Crystal record: Pu3Ge (P4mm)

This crystal was modelled from Pu3Pb (Pm-3m) by replacing Pb by Ge.

How was it computed?
We optimised the atoms and lattice with plane-wave PBEsol in our DFT code, keeping the symmetry. We then ran the hybrid HSE06 (our DFT code) on the result.

Computing times, on virtual CPUs of a shared AMD EPYC server
Method | k-points | One run
PBEsol (our DFT code) | 8×8×4 | 3.4 min on 2 CPUs
r2SCAN (VASP) | 8×8×4 | not given
rMS-RPBEl (VASP) | 8×8×4 | not given
HSE06 (our DFT code) | 7×7×3 | 7.7 min on 16 CPUs
HSE12s (our DFT code) | 7×7×3 | 4.2 min on 16 CPUs
One run is the wall time to compute the 8-atom cell from scratch, at fixed geometry with those k-points, plus any analysis of its bands, orbitals and charges, which differs between methods.

Several 5f metals to which DFT gives moments, such as δ-Pu and UAl2, really have no magnetic order. Spin-orbit coupling is strong in a 5f shell, and a method leaves it out unless its name or settings say otherwise. Spin-orbit coupling splits 5f bands by about 1 eV, so the gaps, masses and densities of states of a method without it are rough. Energies that count from Pu use its fcc form with parallel spins, and not the stable α phase. PBEsol: Without a Hubbard U, the 5f levels lie too near the Fermi level, and PBEsol's volumes for magnetic 5f compounds are typically 4 to 5% below the measured ones. HSE06: A partly filled 5f shell can settle in one of several states, which need not be the lowest, nor the same in every cell. HSE06 tends to make a metal's bands too wide and its moments too large, so a GGA is often nearer to measurement. The density of states is a broadened average over interpolated bands, and can be 20% or more from the value at the Fermi level itself. Bulk Pu3Ge was computed with one antiparallel order, which can lower its symmetry. At its relaxed geometry under PBEsol, the parallel order ends about 155 meV per magnetic atom higher, and no other order was tried.

Where are the atoms?
data_Pu3Ge
_symmetry_space_group_name_H-M 'P4mm'
_symmetry_Int_Tables_number 99
_cell_length_a 4.358
_cell_length_b 4.358
_cell_length_c 4.331
_cell_angle_alpha 90
_cell_angle_beta 90
_cell_angle_gamma 90
loop_
_atom_site_label
_atom_site_fract_x
_atom_site_fract_y
_atom_site_fract_z
Ge1 0 0 0.0037
Pu1 0 0.5 0.512
Pu2 0.5 0.5 0.9723

What is known of its stability?
The machine-learned potential PET-OMat-S relaxes the crystal into a higher symmetry, or very nearly so.

What does the calculation predict?
Method | Formation energy (eV/atom) | Volume per atom (Å³) | Bulk modulus (GPa) | Density of states within 0.4 eV of E_F (states/eV per atom)
PBEsol | −0.602 | 20.56 | 68 | 2.89
HSE06 | n/a | n/a | n/a | 0.57

It has no band gap in PBEsol, and the states at the Fermi level are mainly Pu f. It has none in HSE06 or HSE12s either. r2SCAN in the program VASP disagrees on the volume per atom, giving 23.03 Å³.